Relaxed structures: LaHfNbN3

Films of LaHfNbN3 with (100) faces were cut to different thicknesses. Each has the bulk's composition, and bare surfaces. Indices refer to the conventional cell of the ordered crystal (P21/m). The in-plane lattice was held at the bulk's, and all atoms relaxed.

The (100) surface of LaHfNbN3 (P21/m), 5.6 Å film, relaxed in r2SCAN:
12
Lattice="3.313 0 0 0 8.5787 0 0 0 17.819" pbc="T T F"
La 2.485 1.229 6.869
N 2.485 5.286 6.923
N 0.828 8.129 7.524
Hf 0.828 4.504 7.83
Nb 2.485 6.918 8.207
N 0.828 2.418 8.254
Nb 0.828 0.353 9.612
N 2.485 4.853 9.565
Hf 2.485 2.767 9.989
N 2.485 7.72 10.295
N 0.828 1.984 10.896
La 0.828 6.042 10.95

The (100) surface of LaHfNbN3 (P21/m), 5.6 Å film, relaxed in PBEsol:
12
Lattice="3.288 0 0 0 8.5022 0 0 0 17.819" pbc="T T F"
La 2.466 1.216 6.897
N 2.466 5.242 6.907
N 0.822 8.039 7.533
Hf 0.822 4.439 7.822
Nb 2.466 6.85 8.207
N 0.822 2.354 8.305
N 2.466 4.851 9.514
Nb 0.822 0.355 9.612
Hf 2.466 2.767 9.997
N 2.466 7.669 10.286
N 0.822 1.963 10.912
La 0.822 5.99 10.922

The (100) surface of LaHfNbN3 (P21/m), 11.1 Å film, relaxed in r2SCAN:
24
Lattice="3.313 0 0 0 8.5787 0 0 0 23.379" pbc="T T F"
N 2.485 5.219 6.815
La 2.485 1.26 6.881
N 0.828 8.09 7.396
Hf 0.828 4.421 7.798
Nb 2.485 6.871 8.077
N 0.828 2.386 8.495
N 2.485 4.88 9.344
Nb 0.828 0.376 9.475
N 2.485 7.747 10.088
Hf 2.485 2.89 10.218
La 0.828 5.846 10.935
N 0.828 1.843 11.21
N 2.485 4.119 12.169
La 2.485 0.115 12.444
Hf 0.828 3.072 13.161
N 0.828 6.794 13.291
Nb 2.485 5.586 13.904
N 0.828 1.082 14.035
N 2.485 3.576 14.884
Nb 0.828 7.67 15.302
Hf 2.485 1.54 15.581
N 2.485 6.45 15.983
La 0.828 4.701 16.498
N 0.828 0.743 16.564

The (100) surface of LaHfNbN3 (P21/m), 11.1 Å film, relaxed in PBEsol:
24
Lattice="3.288 0 0 0 8.5022 0 0 0 23.379" pbc="T T F"
N 2.466 5.202 6.837
La 2.466 1.275 6.931
N 0.822 8.031 7.439
Hf 0.822 4.371 7.824
Nb 2.466 6.826 8.094
N 0.822 2.356 8.559
N 2.466 4.873 9.335
Nb 0.822 0.38 9.514
N 2.466 7.696 10.103
Hf 2.466 2.889 10.24
La 0.822 5.801 10.933
N 0.822 1.791 11.237
N 2.466 4.118 12.142
La 2.466 0.107 12.446
Hf 0.822 3.02 13.139
N 0.822 6.715 13.276
Nb 2.466 5.529 13.865
N 0.822 1.036 14.044
N 2.466 3.552 14.82
Nb 0.822 7.585 15.285
Hf 2.466 1.537 15.555
N 2.466 6.38 15.94
La 0.822 4.633 16.448
N 0.822 0.706 16.542

The (100) surface of LaHfNbN3 (P21/m), 16.7 Å film, relaxed in r2SCAN:
36
Lattice="3.313 0 0 0 8.5787 0 0 0 28.939" pbc="T T F"
N 2.485 5.212 6.773
La 2.485 1.255 6.871
N 0.828 8.084 7.375
Hf 0.828 4.4 7.758
Nb 2.485 6.848 8.031
N 0.828 2.368 8.498
N 2.485 4.859 9.289
Nb 0.828 0.355 9.46
N 2.485 7.749 10.055
Hf 2.485 2.885 10.218
La 0.828 5.82 10.871
N 0.828 1.803 11.218
N 2.485 4.12 12.09
La 2.485 0.131 12.428
N 0.828 6.801 13.138
Hf 0.828 3.053 13.199
Nb 2.485 5.597 13.817
N 0.828 1.103 14.226
N 2.485 3.551 14.713
Nb 0.828 7.634 15.122
Hf 2.485 1.6 15.74
N 2.485 6.431 15.801
La 0.828 4.522 16.511
N 0.828 0.533 16.849
N 2.485 2.85 17.721
La 2.485 7.412 18.068
Hf 0.828 1.768 18.721
N 0.828 5.483 18.884
Nb 2.485 4.298 19.479
N 0.828 8.373 19.65
N 2.485 2.286 20.441
Nb 0.828 6.384 20.908
Hf 2.485 0.253 21.181
N 2.485 5.148 21.564
La 0.828 3.398 22.068
N 0.828 8.02 22.166

The (100) surface of LaHfNbN3 (P21/m), 16.7 Å film, relaxed in PBEsol:
36
Lattice="3.288 0 0 0 8.5022 0 0 0 28.939" pbc="T T F"
N 2.466 5.209 6.819
La 2.466 1.275 6.942
N 0.822 8.028 7.445
Hf 0.822 4.353 7.801
Nb 2.466 6.809 8.075
N 0.822 2.34 8.583
N 2.466 4.85 9.302
Nb 0.822 0.364 9.524
N 2.466 7.698 10.098
Hf 2.466 2.885 10.249
La 0.822 5.78 10.891
N 0.822 1.766 11.267
N 2.466 4.122 12.098
La 2.466 0.133 12.449
Hf 0.822 3.008 13.193
N 0.822 6.734 13.157
Nb 2.466 5.54 13.807
N 0.822 1.076 14.244
N 2.466 3.536 14.695
Nb 0.822 7.574 15.132
Hf 2.466 1.603 15.746
N 2.466 6.38 15.782
La 0.822 4.479 16.49
N 0.822 0.49 16.841
N 2.466 2.846 17.672
La 2.466 7.334 18.048
Hf 0.822 1.727 18.69
N 0.822 5.416 18.841
Nb 2.466 4.248 19.415
N 0.822 8.264 19.637
N 2.466 2.272 20.356
Nb 0.822 6.305 20.864
Hf 2.466 0.259 21.138
N 2.466 5.086 21.494
La 0.822 3.337 21.997
N 0.822 7.905 22.12
